Computed properties of Cs3H2F (Cmmm)

This crystal was modelled from Cs3H2F (I4/mmm) by rearranging the H and F atoms into a pattern of space group Cmmm.

Method
HSE06: hybrid DFT (VASP), gave the structure
r2SCAN: meta-GGA DFT (VASP), relaxed for itself
SevenNet-0: machine-learned potential, relaxed for itself
rSCAN: meta-GGA DFT (VASP), at the HSE06 geometry

Computing times, on virtual CPUs of a shared Intel Xeon server
Method | k-points | One run
HSE06 (VASP) | 3×3×3 | 6.6 min on 12 CPUs
r2SCAN (VASP) | 4×4×4 | 5.1 min on 6 CPUs
rSCAN (VASP) | 4×4×4 | 14 min on 2 CPUs
M06-SX (VASP) | 2×2×2 | 7.6 min on 2 CPUs
SevenNet-0 | n/a | under 1 s on 1 CPU
One run is the wall time to compute the 12-atom cell from scratch, at fixed geometry with those k-points, plus any analysis of its bands, orbitals and charges, which differs between methods. Semilocal runs correct the energies, forces and stresses of HSE06 (VASP) for a coarse k-mesh, and a single run's time leaves them out.

The HSE06 k-mesh is coarse, which can put its gap about 0.05 eV off.

Structure
{"space_group": "Cmmm (No. 65)", "abc_angstrom": [6.259, 18.769, 6.256], "angles": [90, 90, 90], "sites": [["H", "2b", 0, 0.5, 0], ["H", "2d", 0, 0, 0.5], ["H", "4j", 0, 0.3322, 0.5], ["F", "4i", 0, 0.1667, 0], ["Cs", "4i", 0, 0.3282, 0], ["Cs", "4j", 0, 0.1652, 0.5], ["Cs", "2c", 0, 0.5, 0.5], ["Cs", "2a", 0, 0, 0]]}

Properties
Property | HSE06 | r2SCAN | SevenNet-0 | rSCAN
Band gap (eV) | 3.43 | 2.78 | n/a | 2.74
Formation energy (eV/atom) | −1.022 | −1.125 | −0.976 | n/a
Volume per atom (Å³) | 30.62 | 30.01 | 32.00 | n/a
Bulk modulus (GPa) | n/a | n/a | 7 | n/a
Harmonic-mean electron mass (m_e) | n/a | 0.511 | n/a | 0.512
Harmonic-mean hole mass (m_e) | n/a | 0.67 | n/a | 0.68

In HSE06 the gap is direct in this ordered cell. SOGGA11 in the program VASP disagrees on the volume per atom, giving 43.73 Å³.

Stability
At 0 K, local-orbital WC in the program SIESTA finds no imaginary vibration at the zone centre, though SevenNet-0 finds it unstable, with imaginary vibration at the zone centre (down to 40i cm⁻¹).